Relaxed structures: Ti2Pd3

Shear strain was applied to Ti2Pd3 between [010] and [001]. The strain is the decrease of the right angle between them, in hundredths of a radian. Only the atoms relaxed in the strained cells.

Ti2Pd3 (Cmcm), +1.2% shear strain between [010] and [001], relaxed in PBEsol (VASP):
{"group": "C2/m", "cell": {"a": 4.686, "b": 14.085, "c": 4.56, "beta": 90.69}, "sites": [["Pd", "4i", 0.2001, 0.5, 0.2533], ["Pd", "8j", 0.2094, 0.3044, 0.2499], ["Ti", "8j", 0.2241, 0.1077, 0.2495]]}

Ti2Pd3 (Cmcm), +2.4% shear strain between [010] and [001], relaxed in PBEsol (VASP):
{"group": "C2/m", "cell": {"a": 4.687, "b": 14.085, "c": 4.56, "beta": 91.38}, "sites": [["Pd", "4i", 0.2004, 0.5, 0.2563], ["Pd", "8j", 0.2098, 0.3044, 0.2499], ["Ti", "8j", 0.2243, 0.1077, 0.2491]]}

Ti2Pd3 (Cmcm), +3.6% shear strain between [010] and [001], relaxed in PBEsol (VASP):
{"group": "C2/m", "cell": {"a": 4.687, "b": 14.085, "c": 4.56, "beta": 92.06}, "sites": [["Pd", "4i", 0.2009, 0.5, 0.259], ["Pd", "8j", 0.2104, 0.3044, 0.2498], ["Ti", "8j", 0.2245, 0.1077, 0.2487]]}
